Relaxed structures: La3Si2

In La3Si2, one Si atom in 12 was replaced by Al, As or Bi. All runs used one cell of 30 atoms, in which the atoms and the lattice relaxed.

Al substituting for Si in La3Si2 (P4/mbm), 1 in 12, relaxed in PBEsol (VASP):
{"group": "Amm2", "cell": {"a": 13.17, "b": 10.988, "c": 11.181}, "sites": [["Al", "2a", 0, 0, 0.6039], ["La", "2b", 0.5, 0, 0.1796], ["La", "2b", 0.5, 0, 0.8263], ["La", "4c", 0.1675, 0, 0.1775], ["La", "4c", 0.1683, 0, 0.8324], ["La", "4d", 0, 0.2427, 0.7584], ["La", "4e", 0.5, 0.1773, 0.4966], ["La", "8f", 0.1701, 0.1796, 0.4933], ["La", "8f", 0.3328, 0.2395, 0.7514], ["Si", "2a", 0, 0, 0.3795], ["Si", "4c", 0.3328, 0, 0.6023], ["Si", "4c", 0.3344, 0, 0.3838], ["Si", "4d", 0, 0.1106, 0.0061], ["Si", "8f", 0.3354, 0.1098, 0.0044]]}

As substituting for Si in La3Si2 (P4/mbm), 1 in 12, relaxed in PBEsol (VASP):
{"group": "Amm2", "cell": {"a": 13.053, "b": 10.915, "c": 11.256}, "sites": [["As", "2a", 0, 0, 0.6218], ["La", "2b", 0.5, 0, 0.1709], ["La", "2b", 0.5, 0, 0.8203], ["La", "4c", 0.1667, 0, 0.1716], ["La", "4c", 0.1669, 0, 0.8232], ["La", "4d", 0, 0.2412, 0.2511], ["La", "4e", 0.5, 0.1772, 0.5036], ["La", "8f", 0.1646, 0.1771, 0.5034], ["La", "8f", 0.3336, 0.2388, 0.2475], ["Si", "2a", 0, 0, 0.3849], ["Si", "4c", 0.3321, 0, 0.3977], ["Si", "4c", 0.3321, 0, 0.6156], ["Si", "4d", 0, 0.1107, 0.997], ["Si", "8f", 0.3331, 0.1104, 0.9947]]}

Bi substituting for Si in La3Si2 (P4/mbm), 1 in 12, relaxed in PBEsol (VASP):
{"group": "Amm2", "cell": {"a": 13.122, "b": 10.973, "c": 11.371}, "sites": [["Bi", "2a", 0, 0, 0.6257], ["La", "2b", 0.5, 0, 0.18], ["La", "2b", 0.5, 0, 0.8305], ["La", "4c", 0.1702, 0, 0.1752], ["La", "4c", 0.1715, 0, 0.8337], ["La", "4d", 0, 0.2341, 0.2542], ["La", "4e", 0.5, 0.176, 0.4963], ["La", "8f", 0.1696, 0.1809, 0.4947], ["La", "8f", 0.338, 0.237, 0.7504], ["Si", "2a", 0, 0, 0.3793], ["Si", "4c", 0.3309, 0, 0.6011], ["Si", "4c", 0.3327, 0, 0.3836], ["Si", "4d", 0, 0.1103, 0.9969], ["Si", "8f", 0.3357, 0.1103, 0.0056]]}
